Computed properties of Ni5CuSb2 (R3m)

This crystal was modelled from Ni5CuSn2 (R-3m; itself made from Ni3Sn by substitution) by replacing Sn by Sb, then rearranging the Cu and Sb atoms into a pattern of space group R3m.

Structure relaxed by r2SCAN in our DFT code. Also run on that structure: the hybrid HSE06 (our DFT code). Relaxed separately: PBEsol (our DFT code).

Computing times, on virtual CPUs of a shared AMD EPYC server
Method | k-points | One run
r2SCAN (our DFT code) | 9×9×9 | 5 min on 2 CPUs
r2SCAN (VASP) | 9×9×9 | not given
PBEsol (our DFT code) | 9×9×9 | 3.9 min on 2 CPUs
r2SCAN (our DFT code, second run) | 9×9×9 | 4.8 min on 2 CPUs
HSE06 (our DFT code) | 9×9×9 | 3.2 min on 16 CPUs
One run is the wall time to compute the 16-atom cell from scratch, at fixed geometry with those k-points, plus any analysis of its bands, orbitals and charges, which differs between methods.

A machine-learned potential finds that this structure, once disturbed, distorts and gains at least 26 meV per atom. The properties listed below are for a state with no moment on Ni. HSE06 tends to make a metal's bands too wide and its moments too large, so a GGA is often nearer to measurement. The density of states is a broadened average over interpolated bands, and can be 20% or more from the value at the Fermi level itself.

Trigonal, R3m (No. 160, hexagonal axes), with a = 4.129 Å, c = 42.725 Å
Ni 3a (0, 0, 0.7475), 3a (0, 0, 0.2516), 3a (0, 0, 0.0561), 3a (0, 0, 0.5666), 3a (0, 0, 0.4340), 3a (0, 0, 0.9379), 3a (0, 0, 0.8115), 3a (0, 0, 0.3128), 3a (0, 0, 0.6854), 3a (0, 0, 0.1954)
Cu 3a (0, 0, 0.9975), 3a (0, 0, 0.8819)
Sb 3a (0, 0, 0.5082), 3a (0, 0, 0.3736), 3a (0, 0, 0.1154), 3a (0, 0, 0.6247)

Property | r2SCAN | HSE06 | PBEsol
Formation energy (eV/atom) | 0.002 | n/a | −0.066
Volume per atom (Å³) | 13.14 | n/a | 12.92
Density of states within 0.4 eV of E_F (states/eV per atom) | 0.65 | 0.42 | 0.69

It has no band gap in r2SCAN, and the states at the Fermi level are mainly Ni d. It has none in HSE06 either.

At 0 K, the machine-learned potential MACE-MPA-0 finds almost no stiffness against one strain. In r2SCAN another ordering, of space group R-3m, lies 64 meV/atom lower.